Computed properties of CaZrNi10 (P6/mmm)

CaZrNi10 was derived from SrZrNi10 (P6/mmm; itself made from HoCo5 by substitution) by replacing Sr by Ca.

Method
The geometry is from PBE (VASP, 500 eV cutoff) under symmetry constraints. Values from the machine-learned potential PET-OMat-S follow a separate relaxation.

Computing times, on virtual CPUs of a shared server
Method | k-points | One run
PBE (VASP) | 7×7×4 | 2.2 min on 12 CPUs
PET-OMat-S | n/a | under 1 s on 1 CPU
One run is the wall time to compute the 12-atom cell from scratch, at fixed geometry with those k-points, plus any analysis of its bands, orbitals and charges, which differs between methods.

The density of states is a broadened average over interpolated bands, and can be 20% or more from the value at the Fermi level itself. Bulk CaZrNi10 was computed with parallel spins. At its relaxed geometry under PBE, one antiparallel start ends within 15 meV per magnetic atom, so the true order is left open. The k-mesh alone can make changes of about 3% in the density of states, so its trend here is hardly resolved.

Structure
{"space_group": "P6/mmm (No. 191)", "abc_angstrom": [4.816, 4.816, 7.933], "angles": [90, 90, 120], "sites": [["Ni", "2c", 0.3333, 0.6667, 0], ["Ni", "6i", 0, 0.5, 0.2477], ["Ni", "2d", 0.3333, 0.6667, 0.5], ["Ca", "1b", 0, 0, 0.5], ["Zr", "1a", 0, 0, 0]]}

Properties
Formation energy (eV/atom): PBE gives −0.199, PET-OMat-S gives −0.194
Spin moment per atom (μB): PBE gives 0.24
Volume per atom (Å³): PBE gives 13.28, PET-OMat-S gives 13.14
Bulk modulus (GPa): PET-OMat-S gives 154
Density of states within 0.4 eV of E_F (states/eV per atom): PBE gives 1.14

It has no band gap in PBE, and the states at the Fermi level are mainly Ni d.

Stability
At 0 K, PET-OMat-S finds no imaginary vibration in a supercell of 48 atoms.